Relaxed structures: Ta6InSn

One point defect at a time was put into Ta6InSn: In vacancy; Sn vacancy; In-on-Ta antisite. The perfect cell has 32 atoms. Its lattice was held, and the atoms relaxed.

Ta6InSn (Pm-3), relaxed in PBE (Quantum ESPRESSO):
{"group": "Pm-3", "cell": {"a": 5.327}, "sites": [["In", "1b", 0.5, 0.5, 0.5], ["Sn", "1a", 0, 0, 0], ["Ta", "6g", 0, 0.2497, 0.5]]}

A neutral In vacancy in Ta6InSn (Pm-3), 32-atom cell, relaxed in PBE (Quantum ESPRESSO):
{"group": "Im-3", "cell": {"a": 10.654}, "sites": [["In", "6b", 0, 0, 0.5], ["Sn", "8c", 0.25, 0.25, 0.25], ["Ta", "24g", 0, 0.238, 0.1257], ["Ta", "24g", 0, 0.2518, 0.3753]]}

A neutral Sn vacancy in Ta6InSn (Pm-3), 32-atom cell, relaxed in PBE (Quantum ESPRESSO):
{"group": "Im-3", "cell": {"a": 10.654}, "sites": [["In", "8c", 0.25, 0.25, 0.25], ["Sn", "6b", 0, 0, 0.5], ["Ta", "24g", 0, 0.1243, 0.2411], ["Ta", "24g", 0, 0.3744, 0.2506]]}

A neutral In-on-Ta antisite in Ta6InSn (Pm-3), 32-atom cell, relaxed in PBE (Quantum ESPRESSO):
{"group": "Imm2", "cell": {"a": 10.654, "b": 10.654, "c": 10.654}, "sites": [["In", "2a", 0, 0, 0.1234], ["In", "4d", 0, 0.2504, 0.5025], ["In", "4d", 0, 0.2535, 0.9992], ["Sn", "4c", 0.2447, 0.5, 0.752], ["Sn", "4c", 0.2496, 0.5, 0.2472], ["Ta", "2a", 0, 0, 0.3826], ["Ta", "2a", 0, 0, 0.6238], ["Ta", "2a", 0, 0, 0.8652], ["Ta", "2b", 0, 0.5, 0.1243], ["Ta", "2b", 0, 0.5, 0.3751], ["Ta", "2b", 0, 0.5, 0.6269], ["Ta", "2b", 0, 0.5, 0.8743], ["Ta", "8e", 0.1256, 0.2493, 0.7519], ["Ta", "8e", 0.1262, 0.254, 0.2553], ["Ta", "8e", 0.246, 0.3748, 0.4943], ["Ta", "8e", 0.2494, 0.1257, 0.4991]]}
